Relaxed structures: BiFeO3

One point defect at a time was put into BiFeO3: Fe vacancy; Bi-on-Fe antisite; Bi vacancy. The perfect cell has 30 atoms. Its lattice was held, and the atoms relaxed.

A neutral Bi-on-Fe antisite in BiFeO3 (R3c), 30-atom cell, spin-polarized, relaxed in PBEsol (VASP) (doubtful):
30
Lattice="-2.7725 4.8022 0 2.7725 4.8022 0 0 0 -13.6326" pbc="T T T"
Bi 0 0 -13.348
O -1.052 2.084 -12.914
O 1.494 2.849 -12.914
O -0.442 4.671 -12.914
Fe 0 6.403 -12.062
Bi 0 3.201 -11.142
O 1.102 5.289 -10.731
O -1.515 6.005 -10.731
O 0.413 7.914 -10.731
Fe 0 0 -9.888
Bi 0 6.403 -8.97
O -0.419 1.508 -8.529
O 1.676 3.685 -8.529
O -1.257 4.411 -8.529
Fe 0 3.201 -7.71
Bi 0 0 -6.804
O 1.162 2.05 -6.306
O -1.578 2.771 -6.306
O 0.416 4.783 -6.306
Fe 0 6.403 -5.33
Bi 0 3.201 -4.708
O -0.957 5.324 -4.141
O 1.413 6.114 -4.141
O -0.456 7.771 -4.141
Bi 0 0 -3.037
Bi 0 6.403 -2.07
O 0.485 1.647 -1.403
O -1.589 3.559 -1.403
O 1.104 4.399 -1.403
Fe 0 3.201 -0.454
